Relaxed structures: Ga2Al3As3Sb2

Films of Ga2Al3As3Sb2 with (11-20) faces were cut to different thicknesses. Each has the bulk's composition, and bare surfaces. Indices refer to the conventional cell of the ordered crystal (R3m). The in-plane lattice was held at the bulk's, and all atoms relaxed.

Ga2Al3As3Sb2 (R3m), relaxed in PBEsol (VASP):
{"group": "R3m", "cell": {"a": 4.152, "c": 50.931}, "sites": [["Al", "3a", 0, 0, 0.1946], ["Al", "3a", 0, 0, 0.4017], ["Al", "3a", 0, 0, 0.6], ["As", "3a", 0, 0, 0.1464], ["As", "3a", 0, 0, 0.3533], ["As", "3a", 0, 0, 0.7497], ["Ga", "3a", 0, 0, 0.005], ["Ga", "3a", 0, 0, 0.7981], ["Sb", "3a", 0, 0, 0.5479], ["Sb", "3a", 0, 0, 0.9532]]}

The (11-20) surface of Ga2Al3As3Sb2 (R3m), 4.2 Å film, relaxed in PBEsol (VASP):
20
Lattice="17.1454 0 0 -1.0056 7.1213 0 0 0 15.0762" pbc="T T F"
Sb 1.821 3.968 6.045
Sb 4.9 7.097 6.045
As 15.929 1.086 6.395
As 8.959 2.808 6.383
As 11.93 5.505 6.383
Ga -0.432 3.245 7.224
Al 13.761 0.474 7.334
Al 6.818 2.122 7.343
Ga 9.77 4.908 7.319
Al 2.704 6.175 7.259
Al 13.259 4.034 7.742
Al 6.315 5.683 7.733
Ga 10.273 1.347 7.757
Al 3.207 2.614 7.817
Ga -0.934 6.805 7.852
As 12.433 1.944 8.693
As 15.426 4.647 8.682
As 8.456 6.369 8.693
Sb 2.324 0.407 9.031
Sb 5.403 3.537 9.031

The (11-20) surface of Ga2Al3As3Sb2 (R3m), 6.2 Å film, relaxed in PBEsol (VASP):
30
Lattice="17.1454 0 0 -1.0056 7.1213 0 0 0 17.1525" pbc="T T F"
Sb 1.894 3.83 6.087
Sb 5.209 6.725 6.092
As 16.013 1.022 6.353
As 9.247 2.541 6.37
As 12.113 5.335 6.37
Al 2.693 6.244 6.825
Al 6.914 2.026 6.875
Ga 16.587 3.332 6.94
Al 13.721 0.504 7.005
Ga 9.817 4.839 6.995
Ga 16.755 0.124 8.576
Sb 2.272 0.515 8.576
Ga 9.998 1.615 8.576
As 12.474 1.94 8.576
Al 2.736 3.155 8.576
Sb 5.429 3.427 8.576
Al 12.891 4.436 8.576
As 15.367 4.742 8.576
Al 6.05 6.029 8.576
As 8.536 6.257 8.576
Al 13.721 0.504 10.148
Ga 16.587 3.332 10.213
Ga 9.817 4.839 10.158
Al 6.914 2.026 10.277
Al 2.693 6.244 10.327
As 16.013 1.022 10.799
As 9.247 2.541 10.783
As 12.113 5.335 10.782
Sb 1.894 3.83 11.065
Sb 5.209 6.725 11.061

The (11-20) surface of Ga2Al3As3Sb2 (R3m), 8.3 Å film, relaxed in PBEsol (VASP):
40
Lattice="17.1454 0 0 -1.0056 7.1213 0 0 0 19.2287" pbc="T T F"
Sb 5.199 6.75 5.948
Sb 1.868 3.826 5.962
As 16.001 1.016 6.416
As 9.285 2.546 6.405
As 12.1 5.358 6.403
Al 2.758 6.149 6.877
Al 6.98 1.95 6.959
Ga 16.657 3.288 7.063
Ga 9.851 4.814 7.147
Al 13.754 0.466 7.193
Al 2.865 3.013 8.313
Al 6.092 5.932 8.339
Ga 16.872 0.028 8.507
Ga 10.04 1.552 8.537
Al 12.964 4.37 8.492
Sb 2.358 0.423 8.63
Sb 5.508 3.359 8.622
As 15.426 4.681 8.649
As 8.542 6.219 8.646
As 12.496 1.911 8.694
As 11.993 5.472 10.535
As 15.929 1.12 10.58
As 9.045 2.659 10.583
Sb 1.855 3.984 10.599
Sb 5.005 6.92 10.606
Al 13.467 0.81 10.737
Ga 16.37 3.589 10.722
Ga 9.537 5.113 10.691
Al 6.595 2.371 10.89
Al 2.362 6.574 10.916
Al 13.251 4.026 12.036
Ga 10.354 1.254 12.081
Ga 16.154 6.849 12.166
Al 6.477 5.511 12.269
Al 3.261 2.589 12.352
As 12.603 1.797 12.826
As 15.498 4.577 12.813
As 8.782 6.107 12.824
Sb 2.371 0.265 13.266
Sb 5.702 3.189 13.28
